Relaxed structures from a DFT study of C on O's site in HfZrO4 (Cmmm)

They can include metastable forms and reference structures, such as a clean host or a free molecule. Learned potentials proposed many of the starting structures, and made any amorphous part.

A periodic cell (CHf12O47Zr12, charge +4), relaxed in r2SCAN:
72
Lattice="6.855 -6.8707 0 -6.855 -6.8707 0 0 0 -9.7154" pbc="T T T"
O 1.322 -10.346 -9.67
O -4.67 -6.891 -9.689
O 2.117 -6.888 -9.697
O -2.019 -6.8 -9.702
O -1.345 -3.454 -9.707
Hf -3.401 -3.426 -9.701
Hf 3.244 -3.417 -9.698
O 1.276 -3.291 -9.707
O 4.909 -6.301 -9.603
O -1.409 -10.96 -9.508
C -1.102 -12.217 -9.287
O -3.293 -8.98 -8.123
O 3.432 -8.943 -8.095
O 0.004 -8.147 -8.08
Zr -3.316 -6.842 -8.062
O 0.048 -5.529 -8.069
O -3.395 -4.736 -8.075
O 3.256 -4.742 -8.064
Zr -0.055 -3.452 -8.058
O -0.056 -1.236 -8.099
Zr 0.152 -10.084 -8.016
Zr 3.275 -6.843 -7.978
O -1.301 -10.416 -6.564
O 1.356 -10.353 -6.473
Hf -3.422 -10.282 -6.473
O -4.812 -6.848 -6.527
O 4.798 -6.8 -6.513
O 1.35 -3.34 -6.48
O 2.073 -6.873 -6.398
O -2.071 -6.837 -6.426
Hf -0.027 -6.817 -6.406
Hf -3.374 -3.422 -6.444
O -1.316 -3.419 -6.432
Hf -0.003 -0.203 -6.318
O 0.007 -12.475 -4.874
Zr -0.089 -10.362 -4.875
O -3.377 -8.963 -4.853
O 3.476 -8.944 -4.856
O -0.023 -8.246 -4.885
Zr -3.491 -6.841 -4.845
Zr 3.523 -6.832 -4.832
O 0.036 -5.583 -4.797
O -3.423 -4.736 -4.841
O 3.455 -4.725 -4.84
Zr 0.091 -3.516 -4.826
O -0.018 -1.368 -4.782
O 1.37 -10.3 -3.291
O -2.062 -6.87 -3.264
O 2.085 -6.901 -3.251
O -1.321 -3.464 -3.254
Hf 0.01 -13.711 -3.202
O -1.291 -10.373 -3.177
Hf -3.404 -10.262 -3.213
Hf -0.016 -6.986 -3.24
O -4.759 -6.9 -3.191
O 4.779 -6.805 -3.17
Hf -3.362 -3.392 -3.247
O 1.372 -3.405 -3.199
Zr 0.197 -10.349 -1.717
Zr 3.305 -6.822 -1.684
O -0.062 -1.368 -1.661
O 0.123 -12.464 -1.585
O -3.309 -8.975 -1.55
O 3.459 -8.937 -1.579
Zr -3.313 -6.837 -1.637
O 0.056 -5.592 -1.645
O -3.439 -4.727 -1.621
O 3.343 -4.731 -1.6
Zr -0.048 -3.513 -1.647
O -0.01 -8.256 -1.547
Hf -6.58 -7.119 -0.091
Hf 0.025 -6.81 -0.011

A periodic cell (CHf12O47Zr12, charge -1, atomic moments summing to 0.5 μB), relaxed in r2SCAN:
72
Lattice="6.855 -6.8707 0 -6.855 -6.8707 0 0 0 -9.7154" pbc="T T T"
O 2.092 -6.861 -9.705
Hf 0.004 -0.039 -9.701
C -0.074 -12.385 -8.098
Zr 0.017 -10.273 -8.099
O -3.448 -8.971 -8.099
O 3.453 -8.973 -8.099
O -0.019 -8.121 -8.098
Zr -3.435 -6.854 -8.099
Zr 3.473 -6.852 -8.098
O 0.006 -5.546 -8.098
O -3.446 -4.747 -8.099
O 3.467 -4.748 -8.098
Zr 0.01 -3.458 -8.099
O 0.026 -1.398 -8.098
Hf -3.412 -10.285 -6.477
Hf 3.43 -10.286 -6.478
O -1.357 -10.205 -6.454
O 1.369 -10.228 -6.462
O -4.769 -6.892 -6.472
O -2.086 -6.86 -6.479
Hf 0.006 -6.873 -6.476
O 2.093 -6.862 -6.491
O 4.772 -6.92 -6.456
O -1.344 -3.451 -6.475
O 1.356 -3.456 -6.471
Hf 0.005 -0.04 -6.497
Zr 0.003 -10.341 -4.869
O 0.01 -8.197 -4.856
Zr -3.43 -6.865 -4.856
Zr 3.423 -6.869 -4.857
O 0 -5.562 -4.852
O -3.44 -4.757 -4.871
O 3.451 -4.757 -4.871
Zr 0.004 -3.446 -4.855
O 0.004 -12.432 -4.845
O -3.449 -8.979 -4.845
O 3.444 -8.982 -4.845
O -0.004 -1.378 -4.792
O -1.344 -10.298 -3.241
O 1.35 -10.302 -3.24
O -4.768 -6.855 -3.241
O -2.083 -6.872 -3.24
Hf -0.003 -6.89 -3.24
O 2.08 -6.869 -3.241
O 4.764 -6.857 -3.24
O -1.355 -3.49 -3.24
O 1.361 -3.491 -3.241
Hf -3.429 -3.446 -3.24
Hf 3.434 -3.446 -3.24
Hf -0.005 -0.016 -3.24
O 0.001 -1.378 -1.689
O 0.001 -12.432 -1.636
Zr 0.002 -10.341 -1.611
O -3.448 -8.979 -1.636
O 3.445 -8.981 -1.636
O 0.009 -8.197 -1.625
Zr -3.431 -6.866 -1.624
Zr 3.421 -6.868 -1.623
O 0.002 -5.562 -1.629
O -3.44 -4.757 -1.611
O 3.45 -4.757 -1.61
Zr 0.005 -3.447 -1.626
Hf -3.413 -10.285 -0.005
Hf 3.43 -10.287 -0.004
O -1.358 -10.205 -0.027
O 1.369 -10.228 -0.02
O -4.769 -6.892 -0.009
O -2.086 -6.859 -0.002
Hf 0.005 -6.873 -0.005
O 4.772 -6.921 -0.026
O -1.344 -3.452 -0.006
O 1.356 -3.457 -0.01

A periodic cell (CHf12O47Zr12, charge +1, atomic moments summing to 0.6 μB), relaxed in r2SCAN:
72
Lattice="6.855 -6.8707 0 -6.855 -6.8707 0 0 0 -9.7154" pbc="T T T"
O -4.821 -6.866 -9.705
O 2.041 -6.851 -9.712
Hf 3.406 -3.489 -9.687
Hf -3.359 -3.415 -9.711
O -1.293 -3.376 -9.693
O -1.222 -10.796 -9.47
C -0.568 -11.906 -8.836
O -3.367 -8.996 -8.115
O -0.092 -8.099 -8.114
Zr -3.447 -6.869 -8.105
Zr 3.418 -6.885 -8.112
O -0.002 -5.481 -8.087
O 3.397 -4.781 -8.063
O -3.432 -4.748 -8.098
Zr 0.063 -3.398 -8.073
O 0.002 -1.219 -8.074
Zr 0.296 -10.106 -7.963
O 3.377 -9.005 -8.043
Hf -3.337 -10.305 -6.47
O -1.266 -10.256 -6.478
O 2.047 -6.887 -6.486
O 4.758 -6.861 -6.48
O -4.829 -6.81 -6.499
O -2.113 -6.841 -6.474
Hf -0.035 -6.816 -6.468
O -1.278 -3.421 -6.469
O 1.402 -3.395 -6.469
Hf -3.333 -3.462 -6.443
Hf -0.045 -0.072 -6.367
O 1.429 -10.352 -6.326
O -0.041 -12.417 -4.863
O 3.475 -8.99 -4.85
O -0.029 -8.189 -4.874
Zr -3.455 -6.875 -4.855
Zr 3.379 -6.879 -4.862
O -0.006 -1.334 -4.881
Zr -0.045 -10.306 -4.814
O -3.39 -8.987 -4.848
O 0 -5.549 -4.829
O -3.38 -4.776 -4.835
O 3.47 -4.751 -4.842
Zr 0.082 -3.486 -4.842
O 2.035 -6.911 -3.251
O -1.307 -3.445 -3.254
Hf -3.383 -10.306 -3.21
O -1.31 -10.289 -3.173
O 1.368 -10.305 -3.211
O -4.796 -6.9 -3.239
O -2.113 -6.881 -3.234
Hf -0.046 -6.93 -3.225
O 4.738 -6.872 -3.25
Hf 6.813 -6.858 -3.23
Hf -3.378 -3.445 -3.238
O 1.39 -3.412 -3.216
O 0.012 -12.417 -1.708
O -0.042 -1.344 -1.697
Zr 0.126 -10.343 -1.611
O 3.436 -9.005 -1.647
O -0.068 -8.215 -1.567
Zr -3.46 -6.871 -1.611
Zr 3.38 -6.9 -1.633
O -0.012 -5.542 -1.648
O -3.409 -4.759 -1.601
O 3.447 -4.776 -1.607
Zr 0.001 -3.449 -1.636
O -3.324 -9.008 -1.545
Hf -0.066 -0.073 -0.063
O 1.425 -10.18 -0.01
O 4.694 -7.083 -0.044
O -2.113 -6.811 0.001
Hf -0.035 -6.804 -0.007
O 1.385 -3.421 -0.005

A periodic cell (CHf12O47Zr12, charge +3, atomic moments summing to 0.7 μB), relaxed in r2SCAN:
72
Lattice="6.855 -6.8707 0 -6.855 -6.8707 0 0 0 -9.7154" pbc="T T T"
O 1.331 -10.328 -9.672
O -4.696 -6.85 -9.697
O 2.126 -6.888 -9.699
O -2.025 -6.809 -9.705
Hf -3.408 -3.425 -9.699
O -1.341 -3.448 -9.703
Hf 3.295 -3.438 -9.693
O -1.365 -10.919 -9.583
O 4.927 -6.342 -9.531
C -1.07 -12.196 -9.092
O -3.319 -8.974 -8.124
O 3.447 -8.944 -8.093
O -0.018 -8.179 -8.089
Zr -3.337 -6.844 -8.075
O 0.042 -5.538 -8.072
O -3.392 -4.736 -8.078
O 3.275 -4.735 -8.052
Zr -0.034 -3.448 -8.071
O -0.023 -1.242 -8.116
Zr 0.089 -10.148 -8.029
Zr 3.324 -6.838 -7.995
O -1.322 -10.353 -6.503
O 1.347 -10.386 -6.497
Hf -3.425 -10.276 -6.469
O -4.806 -6.832 -6.528
O 4.786 -6.832 -6.472
Hf -3.383 -3.423 -6.452
O 1.345 -3.362 -6.479
O 2.071 -6.868 -6.42
O -2.072 -6.845 -6.437
Hf -0.02 -6.837 -6.422
O -1.322 -3.43 -6.446
Hf -0.013 -0.168 -6.361
O 0.016 -12.465 -4.88
Zr -0.048 -10.353 -4.858
O -3.406 -8.956 -4.853
O 3.442 -8.951 -4.857
O 0.009 -8.237 -4.874
Zr -3.479 -6.837 -4.853
Zr 3.475 -6.834 -4.828
O 0.038 -5.588 -4.806
O -3.427 -4.732 -4.837
O 3.431 -4.724 -4.837
Zr 0.071 -3.519 -4.834
O -0.001 -1.367 -4.841
O 1.364 -10.291 -3.251
O -2.06 -6.872 -3.263
O -1.328 -3.454 -3.258
Hf -3.41 -10.255 -3.217
O -1.309 -10.347 -3.203
Hf -0.006 -6.979 -3.225
Hf -6.836 -6.869 -3.231
O -4.749 -6.921 -3.206
O 2.099 -6.897 -3.2
O 4.786 -6.828 -3.204
Hf -3.379 -3.39 -3.238
O 1.362 -3.402 -3.205
O 0.134 -12.458 -1.676
Zr 0.135 -10.372 -1.677
Zr 3.377 -6.815 -1.651
O -0.069 -1.361 -1.659
O 3.489 -8.935 -1.573
Zr -3.326 -6.838 -1.632
O 0.037 -5.588 -1.638
O -3.428 -4.727 -1.621
O 3.362 -4.733 -1.616
Zr -0.042 -3.503 -1.641
O -3.319 -8.975 -1.547
O -0.027 -8.254 -1.548
Hf -6.641 -7.033 -0.107
Hf 0.031 -6.828 -0.007
O 1.305 -3.358 0

A periodic cell (CHf12O47Zr12, charge +4), relaxed in r2SCAN:
72
Lattice="6.855 -6.8707 0 -6.855 -6.8707 0 0 0 -9.7154" pbc="T T T"
O 2.09 -6.859 -9.709
O 4.752 -6.908 -9.708
Hf 0.034 -6.844 -9.712
O 1.366 -3.516 -9.709
Hf 3.415 -3.488 -9.692
Hf -3.24 -3.253 -9.595
O 0.131 -1.307 -8.176
O -0.079 -12.425 -8.07
O 3.373 -8.953 -8.051
O -3.455 -8.925 -8.146
O 0.021 -8.225 -8.129
Zr 3.41 -6.796 -8.063
O -0.032 -5.569 -8.074
O -3.361 -4.747 -8.112
O 3.458 -4.724 -8.053
Zr 0.069 -3.446 -8.066
Zr -0.146 -10.333 -8.015
Zr -3.173 -6.844 -7.949
O 1.33 -10.342 -6.527
Hf -3.475 -10.215 -6.463
Hf 0.095 -6.913 -6.458
O 2.13 -6.852 -6.453
O 4.81 -6.913 -6.496
O -4.71 -6.824 -6.546
Hf -3.447 -3.486 -6.474
O -1.366 -3.408 -6.503
Hf 0.034 -0.04 -6.496
O -1.368 -10.274 -6.437
O -2.033 -6.89 -6.373
O 1.329 -3.436 -6.443
O 0.066 -12.456 -4.859
Zr 0.073 -10.339 -4.869
O 3.391 -8.965 -4.882
Zr 3.532 -6.814 -4.866
O 0.028 -5.565 -4.866
O 3.435 -4.741 -4.896
Zr -0.091 -3.464 -4.852
O 0.051 -1.345 -4.857
O -3.488 -8.954 -4.825
O 0.08 -8.221 -4.849
Zr -3.551 -6.847 -4.844
O -3.461 -4.724 -4.81
O -1.391 -10.287 -3.317
Hf 3.38 -10.142 -3.332
O -2.031 -6.867 -3.314
Hf 0.098 -6.871 -3.265
O 2.137 -6.88 -3.255
O 1.316 -3.461 -3.262
Hf 3.358 -3.492 -3.282
O 1.323 -10.325 -3.181
O 4.805 -6.948 -3.216
O -1.411 -3.456 -3.173
Hf 0.032 -0.042 -3.239
O -4.712 -6.856 -3.145
Zr -3.171 -7.083 -1.759
O -0.108 -12.398 -1.673
Zr -0.204 -10.278 -1.731
O -3.451 -9.032 -1.608
O 3.385 -9.046 -1.576
O -0.032 -8.204 -1.603
Zr 3.413 -6.86 -1.628
O 0 -5.557 -1.633
O 3.462 -4.776 -1.63
Zr 0.056 -3.438 -1.628
O 0.143 -1.301 -1.548
O -3.934 -5.045 -1.206
C -5.008 -5.192 -0.44
O 1.433 -10.834 -0.064
O -1.34 -10.301 0
O -2.123 -6.851 -0.019
Hf 6.726 -6.82 -0.004
O -1.305 -3.427 -0.004

A periodic cell (CHf12O47Zr12, charge -2), relaxed in r2SCAN:
72
Lattice="6.855 -6.8707 0 -6.855 -6.8707 0 0 0 -9.7154" pbc="T T T"
Zr -3.468 -6.876 -8.161
O 3.399 -4.725 -8.152
O -0.04 -12.42 -8.1
Zr -0.048 -10.324 -8.103
O 3.425 -8.979 -8.099
O 0.004 -8.209 -8.095
Zr 3.447 -6.833 -8.115
O 0.017 -5.551 -8.097
O -3.409 -4.732 -8.088
Zr -0.043 -3.432 -8.096
O -0.142 -1.358 -8.054
O -3.271 -9.008 -7.99
O 1.344 -10.316 -6.506
Hf -6.84 -6.88 -6.486
O -4.796 -6.888 -6.453
Hf -0.009 -6.881 -6.481
O 2.088 -6.87 -6.492
O 4.764 -6.839 -6.47
O -1.35 -3.473 -6.452
Hf 3.436 -3.479 -6.48
Hf -3.433 -3.447 -6.488
O 1.346 -3.427 -6.504
O -1.334 -10.363 -6.448
O -2.028 -6.866 -6.399
O 0.005 -12.428 -4.863
Zr 0.037 -10.325 -4.864
O -3.441 -9.021 -4.86
O 3.423 -8.989 -4.862
O 0.055 -8.217 -4.862
Zr -3.403 -6.903 -4.867
Zr 3.411 -6.896 -4.864
O 0.071 -5.546 -4.863
O -3.471 -4.756 -4.862
O 3.411 -4.792 -4.862
Zr 0.028 -3.446 -4.864
O -0.03 -1.338 -4.863
O -1.333 -10.36 -3.277
O -4.796 -6.887 -3.271
O -2.031 -6.861 -3.32
O 4.763 -6.838 -3.255
O -1.349 -3.474 -3.273
O 1.343 -10.317 -3.221
Hf -6.843 -6.878 -3.237
Hf -0.011 -6.878 -3.244
O 2.088 -6.869 -3.234
Hf -3.433 -3.452 -3.238
Hf 3.436 -3.485 -3.244
O 1.345 -3.428 -3.223
O -3.274 -9.003 -1.736
O -0.142 -1.359 -1.673
O -0.039 -12.418 -1.626
Zr -0.047 -10.323 -1.622
O 3.424 -8.977 -1.627
O 0.006 -8.208 -1.631
Zr -3.474 -6.878 -1.567
Zr 3.445 -6.833 -1.61
O 0.02 -5.552 -1.627
O -3.411 -4.732 -1.637
O 3.399 -4.728 -1.573
Zr -0.043 -3.431 -1.63
O -1.371 -10.275 -0.005
O 1.319 -10.327 -0.004
Hf 3.393 -10.309 -0.009
Hf -3.487 -10.091 -0.007
C -4.753 -7.159 -0.006
Hf -6.797 -6.901 -0.006
Hf 0.004 -6.875 -0.005
O 2.082 -6.887 -0.004
O 4.741 -6.888 -0.005
O -2.018 -6.84 -0.008
O -1.368 -3.469 -0.005
O 1.316 -3.39 -0.004

A periodic cell (CHf24O95Zr24, charge -2), relaxed in r2SCAN:
144
Lattice="-13.71 0 0 -6.855 -6.8707 9.7154 -6.855 6.8707 9.7154" pbc="T T T"
Hf -13.673 0.001 0
O -8.877 0.001 0
Hf -6.858 0.001 0
O -4.778 0.001 0
O -2.139 0 0
Zr -10.327 0.001 1.549
Zr -3.419 0 1.615
Hf -13.706 0.001 3.226
Hf -6.869 0.001 3.246
O -4.776 0.001 3.245
O -15.806 0.001 3.256
O -11.653 0.001 3.278
O -8.894 0.001 3.33
O -3.436 -2.107 4.845
Zr -10.278 0 4.825
Zr -3.439 0 4.85
O -3.436 2.108 4.845
Zr -13.701 -3.432 4.855
Zr -6.846 -3.438 4.861
O -10.296 -2.122 4.859
O -13.725 -1.325 4.862
O -6.829 -1.329 4.872
O -13.724 1.326 4.862
O -6.83 1.33 4.872
O -10.296 2.123 4.859
Zr -13.702 3.433 4.855
Zr -6.847 3.438 4.861
Hf -17.136 -3.417 6.484
O -15.052 -3.413 6.462
O -12.369 -3.431 6.482
Hf -10.289 -3.429 6.472
O -8.209 -3.412 6.468
O -5.512 -3.443 6.489
O -15.797 0.001 6.482
Hf -13.712 0.001 6.471
O -11.639 0.001 6.487
O -8.937 0 6.489
Hf -6.86 0.001 6.483
O -4.779 0.001 6.488
Hf -17.137 3.417 6.484
O -15.052 3.414 6.462
O -12.369 3.432 6.482
Hf -10.289 3.43 6.472
O -8.209 3.413 6.467
O -5.512 3.444 6.489
O -17.066 -4.728 8.044
O -17.065 4.729 8.043
O -13.701 -5.543 8.089
O -6.957 -5.53 8.069
O -10.29 -4.751 8.095
Zr -13.729 -3.439 8.095
Zr -6.874 -3.449 8.095
O -17.15 -2.112 8.116
O -10.293 -2.111 8.099
O -13.717 -1.323 8.098
O -6.859 -1.324 8.1
Zr -17.143 0.001 8.1
Zr -10.291 0 8.086
O -13.717 1.324 8.098
O -6.859 1.325 8.1
O -17.15 2.114 8.117
O -10.293 2.112 8.099
Zr -13.729 3.439 8.095
Zr -6.875 3.451 8.095
O -10.29 4.752 8.095
O -13.701 5.544 8.089
O -6.958 5.53 8.068
O -19.233 -3.465 9.716
Hf -17.159 -3.518 9.716
O -15.062 -3.439 9.716
O -12.376 -3.429 9.716
Hf -10.296 -3.439 9.716
O -8.217 -3.412 9.716
O -18.493 0.001 9.716
O -15.792 0 9.716
Hf -13.715 0 9.716
O -11.636 0.001 9.715
O -8.945 0 9.716
Hf -6.863 0.001 9.716
O -15.062 3.441 9.716
O -12.376 3.43 9.716
Hf -10.297 3.44 9.716
O -8.217 3.413 9.716
O -19.233 3.467 9.716
Hf -17.159 3.522 9.716
C -18.481 6.867 9.715
O -13.701 -5.543 11.343
O -10.29 -4.751 11.336
Zr -20.584 -3.449 11.336
Zr -13.729 -3.438 11.336
O -17.15 -2.112 11.315
O -10.293 -2.112 11.332
O -20.569 -1.324 11.331
O -13.717 -1.323 11.333
Zr -17.143 0.001 11.332
Zr -10.291 0 11.345
O -20.569 1.325 11.331
O -13.717 1.324 11.333
O -17.149 2.114 11.314
O -10.293 2.112 11.332
Zr -13.729 3.439 11.336
Zr -20.585 3.451 11.336
O -10.291 4.752 11.336
O -13.701 5.544 11.343
O -20.666 -5.529 11.362
O -17.067 -4.728 11.387
O -17.065 4.73 11.388
O -20.667 5.531 11.363
O -19.222 -3.443 12.943
Hf -17.137 -3.417 12.947
O -12.369 -3.431 12.949
O -22.647 0.001 12.943
Hf -20.57 0.001 12.948
O -18.488 0.001 12.943
O -15.797 0.001 12.949
O -11.639 0.001 12.944
O -19.222 3.444 12.942
Hf -17.136 3.417 12.947
O -12.369 3.432 12.949
O -21.919 -3.413 12.963
O -15.052 -3.413 12.969
Hf -10.289 -3.429 12.959
Hf -13.712 0.001 12.96
O -21.919 3.414 12.964
O -15.052 3.414 12.969
Hf -10.289 3.429 12.959
O -17.146 -2.107 14.586
O -10.296 -2.122 14.572
O -20.539 -1.329 14.56
O -13.724 -1.325 14.569
Zr -23.987 0 14.606
Zr -17.148 0 14.582
O -20.54 1.33 14.56
O -13.725 1.326 14.569
O -17.146 2.108 14.586
O -10.296 2.123 14.573
O -22.604 0 16.102
Hf -20.579 0 16.185
O -18.486 0 16.187
O -15.806 0 16.175
Hf -13.706 0 16.205
O -11.653 0.001 16.153
Zr -17.129 0 17.817
Zr -24.036 0.001 17.882

A periodic cell (CHf24O95Zr24, atomic moments summing to 1.1 μB), relaxed in r2SCAN:
144
Lattice="-13.71 0 0 -6.855 -6.8707 9.7154 -6.855 6.8707 9.7154" pbc="T T T"
O -8.868 0 0.002
Hf -6.825 0 0
O -4.785 0 -0.001
O -2.194 0 0.001
Hf -0.161 0.001 0.002
Zr -10.173 0 1.644
Zr -3.466 0 1.642
O -15.792 0 3.237
Hf -13.689 0 3.23
O -11.61 0.001 3.23
O -8.897 0 3.294
Hf -6.832 0 3.253
O -4.769 0 3.269
Zr -13.705 -3.434 4.856
Zr -6.85 -3.436 4.86
O -17.132 -2.113 4.86
O -10.285 -2.112 4.858
O -13.705 -1.32 4.857
O -6.836 -1.326 4.868
Zr -17.109 0 4.867
Zr -10.297 0 4.868
O -13.705 1.321 4.857
O -6.837 1.327 4.868
O -17.132 2.113 4.859
O -10.284 2.113 4.858
Zr -13.705 3.435 4.856
Zr -6.85 3.437 4.86
Hf -17.134 -3.434 6.476
O -15.052 -3.433 6.473
O -12.361 -3.431 6.475
Hf -10.279 -3.434 6.476
O -8.199 -3.429 6.475
O -5.506 -3.448 6.484
O -15.781 0 6.489
Hf -13.704 0 6.479
O -11.626 0 6.488
O -8.933 0 6.478
Hf -6.849 0 6.48
O -4.763 0 6.48
Hf -17.134 3.433 6.475
O -15.052 3.433 6.473
O -12.361 3.432 6.476
Hf -10.279 3.434 6.476
O -8.199 3.43 6.475
O -5.505 3.448 6.484
O -13.697 -5.548 8.084
O -6.91 -5.545 8.097
O -17.108 -4.762 8.089
O -10.291 -4.758 8.093
Zr -13.709 -3.436 8.095
Zr -6.856 -3.436 8.097
O -17.135 -2.116 8.101
O -10.28 -2.112 8.098
O -13.704 -1.323 8.097
O -6.85 -1.323 8.099
Zr -17.137 0 8.101
Zr -10.272 0 8.1
O -13.705 1.324 8.097
O -6.851 1.324 8.099
O -17.135 2.116 8.1
O -10.28 2.113 8.098
Zr -13.709 3.437 8.095
Zr -6.856 3.437 8.097
O -17.108 4.762 8.089
O -10.291 4.758 8.093
O -13.696 5.549 8.084
O -6.91 5.546 8.097
O -19.215 -3.449 9.716
Hf -17.134 -3.447 9.715
O -15.051 -3.439 9.716
O -12.363 -3.436 9.715
Hf -10.284 -3.438 9.715
O -8.203 -3.434 9.716
Hf -20.559 0.001 9.715
O -18.479 0.001 9.715
O -15.786 0 9.715
Hf -13.704 0 9.716
O -11.622 0 9.715
O -8.929 0 9.715
O -19.215 3.448 9.715
Hf -17.134 3.447 9.715
O -15.051 3.439 9.716
O -12.363 3.436 9.715
Hf -10.284 3.438 9.715
O -8.203 3.434 9.716
O -20.622 -5.545 11.336
O -13.695 -5.548 11.346
O -17.111 -4.762 11.341
O -10.292 -4.758 11.338
Zr -20.566 -3.436 11.334
Zr -13.708 -3.436 11.336
O -17.134 -2.115 11.33
O -10.28 -2.112 11.333
O -20.56 -1.323 11.332
O -13.704 -1.323 11.334
Zr -17.136 0 11.33
Zr -10.271 0 11.33
O -20.56 1.324 11.332
O -13.704 1.324 11.334
O -17.134 2.116 11.33
O -10.28 2.113 11.333
Zr -20.566 3.437 11.334
Zr -13.708 3.437 11.336
O -17.111 4.762 11.341
O -10.292 4.758 11.338
O -20.621 5.546 11.336
O -13.695 5.549 11.346
O -19.215 -3.448 12.947
O -15.781 0 12.942
O -11.626 0 12.942
O -19.215 3.448 12.947
O -21.909 -3.428 12.955
Hf -17.134 -3.433 12.955
O -15.052 -3.433 12.957
O -12.361 -3.431 12.956
Hf -10.279 -3.434 12.954
O -22.643 0 12.953
Hf -20.558 0 12.95
O -18.472 0 12.951
Hf -13.704 0 12.953
O -21.909 3.429 12.955
Hf -17.134 3.434 12.955
O -15.052 3.434 12.957
O -12.361 3.431 12.956
Hf -10.279 3.434 12.955
O -17.132 -2.113 14.571
O -10.285 -2.112 14.573
O -20.544 -1.326 14.562
O -13.703 -1.32 14.574
Zr -17.107 0 14.564
Zr -10.298 0 14.562
O -20.544 1.327 14.562
O -13.703 1.32 14.574
O -17.131 2.113 14.571
O -10.285 2.113 14.573
O -22.603 0 16.131
Hf -20.539 0 16.177
O -18.477 0 16.162
O -15.79 0 16.194
Hf -13.686 0 16.203
O -11.607 0 16.204
Zr -23.87 0 17.786
Zr -17.173 0 17.789
C -25.384 0.001 19.427

A periodic cell (CHf24O95Zr24, charge +2, atomic moments summing to 1.3 μB), relaxed in r2SCAN:
144
Lattice="-13.71 0 0 -6.855 -6.8707 9.7154 -6.855 6.8707 9.7154" pbc="T T T"
O -4.754 0.01 0.025
Zr -3.384 -0.018 1.646
Zr -9.975 0.271 1.739
O -15.743 0.007 3.246
Hf -13.638 -0.006 3.231
O -11.532 0.008 3.184
O -4.73 -0.013 3.239
O -8.87 -0.07 3.346
Hf -6.764 -0.016 3.266
O -10.298 2.111 4.836
O -3.426 2.099 4.833
Zr -13.725 -3.43 4.863
Zr -6.864 -3.434 4.865
O -17.132 -2.128 4.866
O -10.309 -2.139 4.876
O -13.665 -1.318 4.858
O -6.819 -1.335 4.871
Zr -17.09 -0.012 4.867
Zr -10.334 -0.013 4.905
O -13.659 1.315 4.852
O -6.832 1.314 4.861
Zr -13.707 3.429 4.859
Zr -6.853 3.427 4.855
Hf -17.149 3.447 6.41
Hf -17.147 -3.466 6.46
O -5.514 -3.45 6.471
O -15.063 -3.45 6.481
O -12.362 -3.432 6.485
O -8.205 -3.446 6.498
O -15.776 0 6.483
Hf -13.707 0.007 6.485
O -11.624 -0.005 6.514
O -8.939 -0.019 6.48
Hf -6.849 -0.009 6.483
O -4.758 -0.001 6.469
O -15.061 3.424 6.459
O -12.373 3.434 6.493
Hf -10.295 3.392 6.502
O -8.22 3.412 6.457
O -5.519 3.435 6.476
Hf -10.286 -3.401 6.567
O -17.146 2.101 8.034
O -17.097 4.747 8.026
O -13.691 -5.547 8.09
O -17.176 -4.772 8.14
O -10.286 -4.766 8.116
Zr -13.706 -3.43 8.101
Zr -6.841 -3.445 8.106
O -17.137 -2.105 8.065
O -10.284 -2.11 8.139
O -13.711 -1.317 8.103
O -6.834 -1.336 8.104
Zr -17.142 -0.017 8.083
Zr -10.258 0.007 8.123
O -13.721 1.334 8.103
O -6.876 1.303 8.092
O -10.285 2.106 8.114
Zr -13.736 3.445 8.094
Zr -6.893 3.411 8.084
O -10.292 4.75 8.095
O -6.874 5.53 8.088
O -13.715 5.561 8.099
O -6.751 -5.581 8.151
Hf -17.174 3.348 9.58
Hf -13.659 -6.861 9.714
O -15.762 -6.803 9.702
O -12.369 -3.459 9.731
Hf -10.283 -3.453 9.748
O -8.195 -3.463 9.716
O -19.206 -3.402 9.724
O -15.066 -3.419 9.711
Hf -17.139 -3.338 9.692
Hf -20.557 -0.009 9.72
O -18.47 0.043 9.716
O -15.8 0.042 9.715
Hf -13.706 0.008 9.718
O -11.627 0.005 9.722
O -8.924 -0.005 9.727
O -19.252 3.338 9.681
O -12.392 3.443 9.718
Hf -10.306 3.439 9.729
O -8.223 3.436 9.719
O -15.11 3.487 9.734
O -8.937 6.838 9.712
Hf -6.938 6.825 9.724
C -18.374 6.125 9.988
O -17.686 5.215 10.673
O -20.496 -5.572 11.301
O -10.268 -4.779 11.338
O -17.134 -4.665 11.331
Zr -20.563 -3.44 11.336
Zr -13.721 -3.422 11.339
O -10.279 -2.118 11.336
O -17.136 -2.045 11.343
O -20.547 -1.329 11.339
O -13.725 -1.316 11.339
Zr -10.275 0 11.328
Zr -17.134 0.057 11.333
O -20.566 1.309 11.343
O -13.728 1.333 11.341
O -10.293 2.11 11.336
O -17.138 2.251 11.338
Zr -20.586 3.409 11.326
Zr -13.73 3.44 11.335
O -10.288 4.753 11.346
O -13.718 5.558 11.336
O -13.795 -5.558 11.363
O -20.628 5.519 11.363
O -12.368 -3.452 12.943
Hf -10.28 -3.451 12.936
O -11.631 0.005 12.942
O -19.203 3.462 12.944
O -15.117 3.502 12.944
O -21.904 -3.454 12.95
O -19.211 -3.423 12.951
Hf -17.147 -3.351 12.988
O -15.072 -3.419 12.96
O -22.641 -0.001 12.956
Hf -20.559 -0.008 12.958
O -15.794 0.048 12.96
Hf -13.707 0.004 12.957
O -18.46 0.052 12.968
O -21.916 3.409 12.963
O -12.386 3.433 12.956
Hf -10.292 3.425 12.953
Hf -17.167 3.281 13.137
O -10.29 -2.112 14.54
Zr -10.302 -0.005 14.535
O -17.142 -2.109 14.609
O -20.54 -1.326 14.575
O -13.704 -1.319 14.578
Zr -17.106 -0.052 14.589
O -20.544 1.326 14.573
O -13.712 1.325 14.579
O -10.294 2.099 14.571
O -17.137 2.082 14.652
O -22.619 -0.004 16.16
Hf -20.523 0.005 16.182
O -18.464 -0.009 16.192
O -15.774 0.013 16.215
Hf -13.681 -0.007 16.2
O -11.597 -0.004 16.205
Zr -23.875 0 17.732
Zr -17.15 -0.014 17.807
